Crystal record: VMo3B4 (P-1)

This crystal was built from VB (Pnma) by replacing 75% of the V by Mo in an ordered pattern, then rearranging the V and Mo atoms into a pattern of space group P-1.

Method
We optimised the atoms and lattice with plane-wave r2SCAN in our DFT code, keeping the symmetry. We then ran the hybrid HSE06 (our DFT code) on the result. For comparison we relaxed it with PBEsol (our DFT code).

Computing times, on virtual CPUs of a shared AMD EPYC server
Method | k-points | One run
r2SCAN (our DFT code) | 6×6×6 | 2 min on 1 CPU
r2SCAN (VASP) | 6×6×6 | not given
PBEsol (our DFT code) | 6×6×6 | 73 s on 1 CPU
r2SCAN-L (VASP) | 6×6×6 | not given
r2SCAN+SOC (our DFT code) | 6×6×6 | 4.1 min on 8 CPUs
HSE06 (our DFT code) | 6×6×6 | 2 min on 6 CPUs
One run is the wall time to compute the 16-atom cell from scratch, at fixed geometry with those k-points, plus any analysis of its bands, orbitals and charges, which differs between methods.

HSE06 tends to make a metal's bands too wide and its moments too large, so a GGA is often nearer to measurement. The density of states is a broadened average over interpolated bands, and can be 20% or more from the value at the Fermi level itself. The k-mesh alone can make changes of about 3% in the density of states, so its trend here is hardly resolved.

Structure
data_VMo3B4
_symmetry_space_group_name_H-M 'P-1'
_symmetry_Int_Tables_number 2
_cell_length_a 5.416
_cell_length_b 5.418
_cell_length_c 5.867
_cell_angle_alpha 89.45
_cell_angle_beta 89.48
_cell_angle_gamma 68.7
loop_
_atom_site_label
_atom_site_fract_x
_atom_site_fract_y
_atom_site_fract_z
B1 0.1726 0.4259 0.033
B2 0.3191 0.0739 0.9689
B3 0.3204 0.5752 0.5377
B4 0.8263 0.0721 0.5337
V1 0.9343 0.1819 0.1737
Mo1 0.4306 0.6846 0.172
Mo2 0.0652 0.3132 0.6805
Mo3 0.4361 0.1848 0.3202

Properties
Formation energy (eV/atom): r2SCAN gives −0.597, PBEsol gives −0.626
Volume per atom (Å³): r2SCAN gives 10.03, PBEsol gives 9.89
Bulk modulus (GPa): PBEsol gives 318
Density of states within 0.4 eV of E_F (states/eV per atom): r2SCAN gives 0.48, HSE06 gives 0.39, PBEsol gives 0.51
Shear modulus (GPa): PBEsol gives 181

It has no band gap in r2SCAN, and the states at the Fermi level are mainly Mo d and V d. It has none in HSE06 either.

Stability
At 0 K, PBEsol finds no imaginary vibration at the zone centre. In r2SCAN another ordering, of space group Pm, lies 6 meV/atom lower.